Relaxed structures: SnS

Biaxial strain was applied to SnS in the (010) plane. Positive strain is tensile. The atoms and the rest of the lattice relaxed, so that the only stress is the imposed one.

SnS (Cmcm), unstable to distortion according to a learned potential, relaxed in r2SCAN (VASP):
{"group": "Cmcm", "cell": {"a": 4.086, "b": 11.805, "c": 4.089}, "sites": [["S", "4c", 0, 0.3456, 0.75], ["Sn", "4c", 0, 0.1278, 0.75]]}

SnS (Cmcm), unstable to distortion according to a learned potential, relaxed in optB88-vdW (SIESTA):
{"group": "Cmcm", "cell": {"a": 4.146, "b": 11.808, "c": 4.183}, "sites": [["S", "4c", 0, 0.3516, 0.75], ["Sn", "4c", 0, 0.1268, 0.75]]}

SnS (Cmcm), -2% biaxial strain in the (010) plane, relaxed in r2SCAN (VASP):
{"group": "Cmcm", "cell": {"a": 4.005, "b": 11.939, "c": 4.007}, "sites": [["S", "4c", 0, 0.3421, 0.75], ["Sn", "4c", 0, 0.1253, 0.75]]}

SnS (Cmcm), -2% biaxial strain in the (010) plane, relaxed in PBEsol (VASP):
{"group": "Cmcm", "cell": {"a": 3.96, "b": 11.441, "c": 3.959}, "sites": [["S", "4c", 0, 0.3488, 0.25], ["Sn", "4c", 0, 0.121, 0.25]]}

SnS (Cmcm), -2% biaxial strain in the (010) plane, relaxed in optB88-vdW (SIESTA):
{"group": "Cmcm", "cell": {"a": 4.063, "b": 11.947, "c": 4.099}, "sites": [["S", "4c", 0, 0.3476, 0.75], ["Sn", "4c", 0, 0.1243, 0.75]]}

SnS (Cmcm), -1% biaxial strain in the (010) plane, relaxed in r2SCAN (VASP):
{"group": "Cmcm", "cell": {"a": 4.046, "b": 11.86, "c": 4.048}, "sites": [["S", "4c", 0, 0.344, 0.75], ["Sn", "4c", 0, 0.1266, 0.75]]}

SnS (Cmcm), -1% biaxial strain in the (010) plane, relaxed in PBEsol (VASP):
{"group": "Cmcm", "cell": {"a": 4.001, "b": 11.359, "c": 3.999}, "sites": [["S", "4c", 0, 0.3508, 0.25], ["Sn", "4c", 0, 0.1222, 0.25]]}

SnS (Cmcm), -1% biaxial strain in the (010) plane, relaxed in optB88-vdW (SIESTA):
{"group": "Cmcm", "cell": {"a": 4.105, "b": 11.877, "c": 4.141}, "sites": [["S", "4c", 0, 0.3499, 0.75], ["Sn", "4c", 0, 0.1258, 0.75]]}

SnS (Cmcm), +1% biaxial strain in the (010) plane, relaxed in r2SCAN (VASP):
{"group": "Cmcm", "cell": {"a": 4.127, "b": 11.749, "c": 4.13}, "sites": [["S", "4c", 0, 0.347, 0.75], ["Sn", "4c", 0, 0.1288, 0.75]]}

SnS (Cmcm), +1% biaxial strain in the (010) plane, relaxed in PBEsol (VASP):
{"group": "Cmcm", "cell": {"a": 4.081, "b": 11.245, "c": 4.08}, "sites": [["S", "4c", 0, 0.3537, 0.25], ["Sn", "4c", 0, 0.1242, 0.25]]}

SnS (Cmcm), +1% biaxial strain in the (010) plane, relaxed in optB88-vdW (SIESTA):
{"group": "Cmcm", "cell": {"a": 4.188, "b": 11.771, "c": 4.225}, "sites": [["S", "4c", 0, 0.3529, 0.75], ["Sn", "4c", 0, 0.1281, 0.75]]}

SnS (Cmcm), +2% biaxial strain in the (010) plane, relaxed in r2SCAN (VASP):
{"group": "Cmcm", "cell": {"a": 4.168, "b": 11.712, "c": 4.171}, "sites": [["S", "4c", 0, 0.3481, 0.75], ["Sn", "4c", 0, 0.1299, 0.75]]}

SnS (Cmcm), +2% biaxial strain in the (010) plane, relaxed in PBEsol (VASP):
{"group": "Cmcm", "cell": {"a": 4.122, "b": 11.2, "c": 4.12}, "sites": [["S", "4c", 0, 0.3548, 0.25], ["Sn", "4c", 0, 0.125, 0.25]]}

SnS (Cmcm), +2% biaxial strain in the (010) plane, relaxed in optB88-vdW (SIESTA):
{"group": "Cmcm", "cell": {"a": 4.229, "b": 11.729, "c": 4.266}, "sites": [["S", "4c", 0, 0.3539, 0.75], ["Sn", "4c", 0, 0.1289, 0.75]]}

SnS (Cmcm), +2% biaxial strain in the (010) plane, other dimensions held, relaxed in r2SCAN (VASP):
{"group": "Cmcm", "cell": {"a": 4.168, "b": 11.804, "c": 4.171}, "sites": [["S", "4c", 0, 0.3472, 0.75], ["Sn", "4c", 0, 0.1307, 0.75]]}

SnS (Cmcm), +2% biaxial strain in the (010) plane, other dimensions held, relaxed in PBEsol (VASP):
{"group": "Cmcm", "cell": {"a": 4.122, "b": 11.295, "c": 4.12}, "sites": [["S", "4c", 0, 0.3537, 0.25], ["Sn", "4c", 0, 0.1256, 0.25]]}

SnS (Cmcm), +2% biaxial strain in the (010) plane, other dimensions held, relaxed in optB88-vdW (SIESTA):
{"group": "Cmcm", "cell": {"a": 4.229, "b": 11.811, "c": 4.266}, "sites": [["S", "4c", 0, 0.3529, 0.75], ["Sn", "4c", 0, 0.1293, 0.75]]}
